Relaxed structures: VPtSi

The amount of Al in VPtSi was varied, by putting it in place of one Si atom in cells of 24 and 12 atoms. In each cell the atoms and the lattice relaxed.

VPtSi (F-43m), spin-polarized, relaxed in LDA (GPAW):
{"group": "F-43m", "cell": {"a": 5.72}, "sites": [["Pt", "4a", 0, 0, 0], ["Si", "4d", 0.25, 0.25, 0.75], ["V", "4c", 0.25, 0.25, 0.25]]}

Al substituting for Si in VPtSi (F-43m), 12.5% Al, spin-polarized, relaxed in PBEsol (VASP):
{"group": "F-43m", "cell": {"a": 11.532}, "sites": [["Al", "4a", 0, 0, 0], ["Pt", "16e", 0.1246, 0.1246, 0.6246], ["Pt", "16e", 0.127, 0.127, 0.127], ["Si", "4b", 0, 0, 0.5], ["Si", "24g", 0.0006, 0.25, 0.75], ["V", "4c", 0.25, 0.25, 0.25], ["V", "4d", 0.25, 0.25, 0.75], ["V", "24f", 0, 0, 0.2497]]}

Al substituting for Si in VPtSi (F-43m), 25% Al, spin-polarized, relaxed in PBEsol (VASP):
{"group": "P-43m", "cell": {"a": 5.773}, "sites": [["Al", "1b", 0.5, 0.5, 0.5], ["Pt", "4e", 0.2465, 0.2465, 0.7535], ["Si", "3d", 0, 0, 0.5], ["V", "1a", 0, 0, 0], ["V", "3c", 0, 0.5, 0.5]]}

Al substituting for Si in VPtSi (F-43m), 25% Al, spin-polarized, relaxed in LDA (GPAW):
{"group": "P-43m", "cell": {"a": 5.733}, "sites": [["Al", "1b", 0.5, 0.5, 0.5], ["Pt", "4e", 0.2465, 0.2465, 0.7535], ["Si", "3d", 0, 0, 0.5], ["V", "1a", 0, 0, 0], ["V", "3c", 0, 0.5, 0.5]]}
